Relaxed structures: Nb2WS2Se4

In Nb2WS2Se4, every Nb atom was replaced by Ti or Hf. Each began in the structure of Nb2WS2Se4, and the atoms and the lattice relaxed within its symmetry.

Nb2WS2Se4 (P3m1), unstable to distortion according to a learned potential, relaxed in rev-vdW-DF2 (VASP):
{"group": "P3m1", "cell": {"a": 3.344, "c": 19.647}, "sites": [["Nb", "1a", 0, 0, 0.9996], ["Nb", "1b", "1/3", "2/3", 0.3313], ["S", "1b", "1/3", "2/3", 0.5742], ["S", "1b", "1/3", "2/3", 0.7289], ["Se", "1a", 0, 0, 0.2437], ["Se", "1a", 0, 0, 0.419], ["Se", "1b", "1/3", "2/3", 0.0872], ["Se", "1b", "1/3", "2/3", 0.9119], ["W", "1a", 0, 0, 0.6516]]}

Ti2WS2Se4 (P3m1), held on the lattice of Nb2WS2Se4, relaxed in r2SCAN+D3(BJ) (VASP):
{"group": "P3m1", "cell": {"a": 3.35, "c": 19.615}, "sites": [["S", "1b", "1/3", "2/3", 0.5752], ["S", "1b", "1/3", "2/3", 0.7286], ["Se", "1a", 0, 0, 0.2478], ["Se", "1a", 0, 0, 0.4143], ["Se", "1b", "1/3", "2/3", 0.0828], ["Se", "1b", "1/3", "2/3", 0.9162], ["Ti", "1a", 0, 0, 0.9995], ["Ti", "1b", "1/3", "2/3", 0.331], ["W", "1a", 0, 0, 0.6519]]}

Ti2WS2Se4 (P3m1), held on the lattice of Nb2WS2Se4, relaxed in rev-vdW-DF2 (VASP):
{"group": "P3m1", "cell": {"a": 3.344, "c": 19.648}, "sites": [["S", "1b", "1/3", "2/3", 0.5745], ["S", "1b", "1/3", "2/3", 0.7292], ["Se", "1a", 0, 0, 0.2469], ["Se", "1a", 0, 0, 0.4152], ["Se", "1b", "1/3", "2/3", 0.0838], ["Se", "1b", "1/3", "2/3", 0.9154], ["Ti", "1a", 0, 0, 0.9996], ["Ti", "1b", "1/3", "2/3", 0.3309], ["W", "1a", 0, 0, 0.6519]]}
